Relaxed structures: Ta2Nb4As3P3

One point defect at a time was put into Ta2Nb4As3P3: P-on-As antisite (next to 2 Nb and 4 Ta); Nb vacancy (site 4 of 4); Ta vacancy (next to 2 As and 4 P). The perfect cell has 36 atoms. Its lattice was held, and the atoms relaxed.

A neutral P-on-As antisite (next to 2 Nb and 4 Ta) in Ta2Nb4As3P3 (Cm), 36-atom cell, relaxed in r2SCAN:
36
Lattice="-6.044 -5.1179 -0.0071 -6.044 5.1179 -0.0071 2.8338 0 -9.7099" pbc="T T T"
Ta -6.419 -1.672 -8.928
Ta -0.366 0 -8.89
Ta -6.419 1.672 -8.928
Nb -3.726 -3.408 -8.119
Nb -3.72 0 -8.122
Nb -3.726 3.408 -8.119
As -1.807 -1.712 -7.561
As -7.869 0 -7.559
As -1.807 1.712 -7.561
P -5.08 -1.699 -6.76
P -5.08 1.699 -6.76
P 0.967 0 -6.748
Nb -7.362 -1.705 -5.655
Nb -7.362 1.705 -5.655
Nb -1.319 0 -5.648
Nb -4.68 -3.409 -4.876
Nb -4.678 0 -4.869
Nb -4.68 3.409 -4.876
As -2.768 -1.711 -4.312
As -8.82 0 -4.334
As -2.768 1.711 -4.312
P -6.026 -1.712 -3.493
P 0.03 0 -3.494
P -6.026 1.712 -3.493
Nb -8.333 -1.676 -2.408
Nb -2.264 0 -2.42
Nb -8.333 1.676 -2.408
Ta -5.59 -3.442 -1.624
Ta -5.622 0 -1.635
Ta -5.59 3.442 -1.624
As -3.712 -1.705 -1.083
P -9.76 0 -1.088
As -3.712 1.705 -1.083
P -6.96 -1.709 -0.285
P -0.918 0 -0.271
P -6.96 1.709 -0.285

A neutral P-on-As antisite (next to 2 Nb and 4 Ta) in Ta2Nb4As3P3 (Cm), 36-atom cell, relaxed in PBEsol:
36
Lattice="-5.9698 -5.0956 0.004 -5.9698 5.0956 0.004 2.8169 0 -9.6518" pbc="T T T"
Ta -6.328 -1.663 -8.858
Ta -6.328 1.663 -8.858
Ta -0.349 0 -8.833
Nb -3.671 -3.393 -8.058
Nb -3.663 0 -8.062
Nb -3.671 3.393 -8.058
As -1.771 -1.706 -7.506
As -7.761 0 -7.492
As -1.771 1.706 -7.506
P -5.001 -1.691 -6.703
P 0.972 0 -6.701
P -5.001 1.691 -6.703
Nb -7.266 -1.697 -5.605
Nb -1.297 0 -5.61
Nb -7.266 1.697 -5.605
Nb -4.617 -3.393 -4.837
Nb -4.615 0 -4.829
Nb -4.617 3.393 -4.837
As -2.723 -1.704 -4.277
As -8.702 0 -4.288
As -2.723 1.704 -4.277
P -5.942 -1.705 -3.462
P 0.04 0 -3.476
P -5.942 1.705 -3.462
Nb -8.227 -1.668 -2.378
Nb -2.233 0 -2.401
Nb -8.227 1.668 -2.378
Ta -5.521 -3.426 -1.606
Ta -5.552 0 -1.617
Ta -5.521 3.426 -1.606
As -3.659 -1.698 -1.071
P -9.634 0 -1.067
As -3.659 1.698 -1.071
P -6.868 -1.703 -0.267
P -0.902 0 -0.264
P -6.868 1.703 -0.267

A neutral Nb vacancy (site 4 of 4) in Ta2Nb4As3P3 (Cm), 36-atom cell, relaxed in r2SCAN:
35
Lattice="-6.044 -5.1179 -0.0071 -6.044 5.1179 -0.0071 2.8338 0 -9.7099" pbc="T T T"
Ta -6.378 -1.796 -8.856
Ta -0.35 0 -8.867
Ta -6.378 1.796 -8.856
Nb -3.722 -3.419 -8.121
Nb -3.722 3.419 -8.121
As -1.901 -1.693 -7.578
As -7.826 0 -7.596
As -1.901 1.693 -7.578
P -5.047 -1.71 -6.713
P 0.978 0 -6.737
P -5.047 1.71 -6.713
Nb -7.353 -1.726 -5.683
Nb -1.293 0 -5.655
Nb -7.353 1.726 -5.683
Nb -4.677 -3.416 -4.869
Nb -4.702 0 -4.855
Nb -4.677 3.416 -4.869
As -2.766 -1.686 -4.336
As -8.794 0 -4.334
As -2.766 1.686 -4.336
P -6.052 -1.719 -3.514
P 0.026 0 -3.491
P -6.052 1.719 -3.514
Nb -8.318 -1.717 -2.424
Nb -2.258 0 -2.428
Nb -8.318 1.717 -2.424
Ta -5.656 0 -1.667
Ta -5.619 -3.42 -1.635
Ta -5.619 3.42 -1.635
As -3.731 -1.678 -1.079
As -3.731 1.678 -1.079
As -9.73 0 -1.028
P -6.942 -1.715 -0.304
P -0.923 0 -0.287
P -6.942 1.715 -0.304

A neutral Nb vacancy (site 4 of 4) in Ta2Nb4As3P3 (Cm), 36-atom cell, relaxed in PBEsol:
35
Lattice="-5.9698 -5.0956 0.004 -5.9698 5.0956 0.004 2.8169 0 -9.6518" pbc="T T T"
Ta -6.293 -1.786 -8.784
Ta -0.342 0 -8.814
Ta -6.293 1.786 -8.784
Nb -3.668 -3.414 -8.061
Nb -3.668 3.414 -8.061
As -1.892 -1.67 -7.529
As -7.719 0 -7.53
As -1.892 1.67 -7.529
P -4.954 -1.696 -6.668
P 0.975 0 -6.69
P -4.954 1.696 -6.668
Nb -7.254 -1.721 -5.641
Nb -1.277 0 -5.614
Nb -7.254 1.721 -5.641
Nb -4.608 -3.399 -4.831
Nb -4.63 0 -4.815
Nb -4.608 3.399 -4.831
As -2.717 -1.685 -4.297
As -8.667 0 -4.292
As -2.717 1.685 -4.297
P -5.965 -1.712 -3.485
P 0.041 0 -3.472
P -5.965 1.712 -3.485
Nb -8.211 -1.703 -2.389
Nb -2.228 0 -2.41
Nb -8.211 1.703 -2.389
Ta -5.551 -3.401 -1.612
Ta -5.579 0 -1.647
Ta -5.551 3.401 -1.612
As -3.674 -1.676 -1.07
As -3.674 1.676 -1.07
As -9.61 0 -1
P -6.848 -1.695 -0.266
P -0.912 0 -0.282
P -6.848 1.695 -0.266

A neutral Ta vacancy (next to 2 As and 4 P) in Ta2Nb4As3P3 (Cm), 36-atom cell, relaxed in r2SCAN:
35
Lattice="-6.044 -5.1179 -0.0071 -6.044 5.1179 -0.0071 2.8338 0 -9.7099" pbc="T T T"
Ta -6.407 -1.723 -8.922
Ta -0.336 0 -8.895
Ta -6.407 1.723 -8.922
Nb -3.727 -3.417 -8.113
Nb -3.755 0 -8.104
Nb -3.727 3.417 -8.113
As -1.815 -1.683 -7.572
As -7.844 0 -7.568
As -1.815 1.683 -7.572
P -5.107 -1.72 -6.762
P -5.107 1.72 -6.762
P 0.972 0 -6.739
Nb -7.37 -1.717 -5.651
Nb -1.308 0 -5.655
Nb -7.37 1.717 -5.651
Nb -4.668 -3.422 -4.875
Nb -4.703 0 -4.903
Nb -4.668 3.422 -4.875
As -2.779 -1.682 -4.314
As -8.78 0 -4.269
As -2.779 1.682 -4.314
P -5.991 -1.73 -3.536
P 0.028 0 -3.507
P -5.991 1.73 -3.536
Nb -8.275 -1.783 -2.388
Nb -2.251 0 -2.401
Nb -8.275 1.783 -2.388
Ta -5.623 -3.413 -1.636
Ta -5.623 3.413 -1.636
As -3.799 -1.696 -1.103
As -9.74 0 -1.119
As -3.799 1.696 -1.103
P -0.914 0 -0.267
P -6.944 -1.716 -0.238
P -6.944 1.716 -0.238

A neutral Ta vacancy (next to 2 As and 4 P) in Ta2Nb4As3P3 (Cm), 36-atom cell, relaxed in PBEsol:
35
Lattice="-5.9698 -5.0956 0.004 -5.9698 5.0956 0.004 2.8169 0 -9.6518" pbc="T T T"
Ta -6.313 -1.719 -8.86
Ta -6.313 1.719 -8.86
Ta -0.329 0 -8.834
Nb -3.665 -3.4 -8.056
Nb -3.665 3.4 -8.056
Nb -3.689 0 -8.041
As -1.776 -1.684 -7.511
As -7.727 0 -7.505
As -1.776 1.684 -7.511
P -5.026 -1.712 -6.707
P 0.982 0 -6.694
P -5.026 1.712 -6.707
Nb -7.271 -1.703 -5.597
Nb -1.286 0 -5.618
Nb -7.271 1.703 -5.597
Nb -4.632 0 -4.864
Nb -4.606 -3.402 -4.831
Nb -4.606 3.402 -4.831
As -2.731 -1.678 -4.281
As -2.731 1.678 -4.281
As -8.669 0 -4.219
P -5.904 -1.706 -3.483
P 0.033 0 -3.49
P -5.904 1.706 -3.483
Nb -8.175 -1.773 -2.356
Nb -2.226 0 -2.386
Nb -8.175 1.773 -2.356
Ta -5.556 -3.407 -1.618
Ta -5.556 3.407 -1.618
As -3.772 -1.67 -1.1
As -9.614 0 -1.099
As -3.772 1.67 -1.1
P -0.906 0 -0.259
P -6.837 -1.697 -0.234
P -6.837 1.697 -0.234
